Relaxed structures: CdGeAs2

The amount of Se in CdGeAs2 was varied, by putting it in place of one Ge atom in cells of 32 and 16 atoms. In each cell the atoms and the lattice relaxed.

CdGeAs2 (I-42d), relaxed in r2SCAN-L (VASP):
{"group": "I-42d", "cell": {"a": 6.016, "c": 11.335}, "sites": [["As", "8d", 0.2212, 0.75, 0.625], ["Cd", "4a", 0, 0, 0], ["Ge", "4b", 0, 0, 0.5]]}

Se substituting for Ge in CdGeAs2 (I-42d), 12.5% Se, relaxed in r2SCAN (VASP):
{"group": "I-4", "cell": {"a": 8.492, "c": 22.849}, "sites": [["As", "8g", 0.0124, 0.2394, 0.4401], ["As", "8g", 0.0135, 0.7494, 0.6819], ["As", "8g", 0.0157, 0.7351, 0.1876], ["As", "8g", 0.0168, 0.2329, 0.9368], ["Cd", "4e", 0, 0, 0.2496], ["Cd", "4f", 0, 0.5, 0.5039], ["Cd", "8g", 0.244, 0.2508, 0.1231], ["Ge", "2a", 0, 0, 0], ["Ge", "2b", 0, 0, 0.5], ["Ge", "2c", 0, 0.5, 0.25], ["Ge", "8g", 0.2444, 0.2523, 0.3766], ["Se", "2d", 0, 0.5, 0.75]]}

Se substituting for Ge in CdGeAs2 (I-42d), 12.5% Se, relaxed in PBEsol (VASP):
{"group": "I-4", "cell": {"a": 8.445, "c": 22.834}, "sites": [["As", "8g", 0.0111, 0.2406, 0.4399], ["As", "8g", 0.0112, 0.7502, 0.6824], ["As", "8g", 0.0144, 0.7366, 0.1876], ["As", "8g", 0.0152, 0.2347, 0.9369], ["Cd", "4e", 0, 0, 0.2495], ["Cd", "4f", 0, 0.5, 0.5036], ["Cd", "8g", 0.2438, 0.2507, 0.1232], ["Ge", "2a", 0, 0, 0], ["Ge", "2b", 0, 0, 0.5], ["Ge", "2c", 0, 0.5, 0.25], ["Ge", "8g", 0.2447, 0.2516, 0.3764], ["Se", "2d", 0, 0.5, 0.75]]}

Se substituting for Ge in CdGeAs2 (I-42d), 12.5% Se, relaxed in r2SCAN-L (VASP):
{"group": "I-4", "cell": {"a": 8.539, "c": 22.935}, "sites": [["As", "8g", 0.0119, 0.2396, 0.4402], ["As", "8g", 0.014, 0.7494, 0.6817], ["As", "8g", 0.0156, 0.7351, 0.1877], ["As", "8g", 0.017, 0.2327, 0.9367], ["Cd", "4e", 0, 0, 0.2497], ["Cd", "4f", 0, 0.5, 0.5043], ["Cd", "8g", 0.2441, 0.2506, 0.1232], ["Ge", "2a", 0, 0, 0], ["Ge", "2b", 0, 0, 0.5], ["Ge", "2c", 0, 0.5, 0.25], ["Ge", "8g", 0.2438, 0.2528, 0.3767], ["Se", "2d", 0, 0.5, 0.75]]}

Se substituting for Ge in CdGeAs2 (I-42d), 25% Se, relaxed in r2SCAN (VASP):
16
Lattice="2.9979 3.0161 -5.7809 2.9979 3.0161 5.7809 6.003 -6.0395 0" pbc="T T T"
As 4.613 1.39 -4.443
As 7.341 -1.531 -4.313
Ge 6.001 -3.022 -2.878
Cd 3 -0.002 -2.869
Se 5.998 3.014 -2.869
As 7.533 -4.32 -1.445
As 4.469 -1.723 -1.445
As 10.44 -1.547 -1.368
As 7.558 1.536 -1.368
Cd 6.054 -5.981 0.015
Ge 8.991 -2.94 -0.009
Cd 5.948 -0.063 0.015
Ge 9.007 2.929 -0.009
As 4.384 1.622 1.338
As 7.66 -1.496 1.467
Cd 6.001 -3.022 2.84

Se substituting for Ge in CdGeAs2 (I-42d), 25% Se, relaxed in PBEsol (VASP):
16
Lattice="2.9772 3.002 -5.7721 2.9772 3.002 5.7721 5.9581 -6.0078 0" pbc="T T T"
As 4.564 1.39 -4.423
As 7.299 -1.524 -4.314
Ge 5.957 -3.005 -2.872
Cd 2.978 -0.001 -2.86
Se 5.955 3.001 -2.862
As 7.484 -4.309 -1.441
As 4.43 -1.701 -1.441
As 10.38 -1.512 -1.375
As 7.489 1.506 -1.375
Cd 6.018 -5.944 0.018
Ge 8.939 -2.92 -0.012
Cd 5.896 -0.065 0.018
Ge 8.93 2.914 -0.012
As 4.369 1.61 1.35
As 7.593 -1.484 1.458
Cd 5.957 -3.005 2.825

Se substituting for Ge in CdGeAs2 (I-42d), 25% Se, relaxed in r2SCAN-L (VASP):
16
Lattice="3.0158 3.0318 -5.8047 3.0158 3.0318 5.8047 6.0395 -6.0718 0" pbc="T T T"
As 4.639 1.403 -4.469
As 7.379 -1.538 -4.325
Ge 6.038 -3.038 -2.878
Cd 3.018 -0.002 -2.895
Se 6.034 3.03 -2.883
As 7.584 -4.344 -1.451
As 4.491 -1.731 -1.451
As 10.504 -1.556 -1.372
As 7.602 1.544 -1.372
Cd 6.085 -6.002 0.013
Ge 9.048 -2.956 -0.008
Cd 5.99 -0.074 0.013
Ge 9.059 2.944 -0.008
As 4.413 1.625 1.336
As 7.711 -1.506 1.48
Cd 6.038 -3.038 2.855
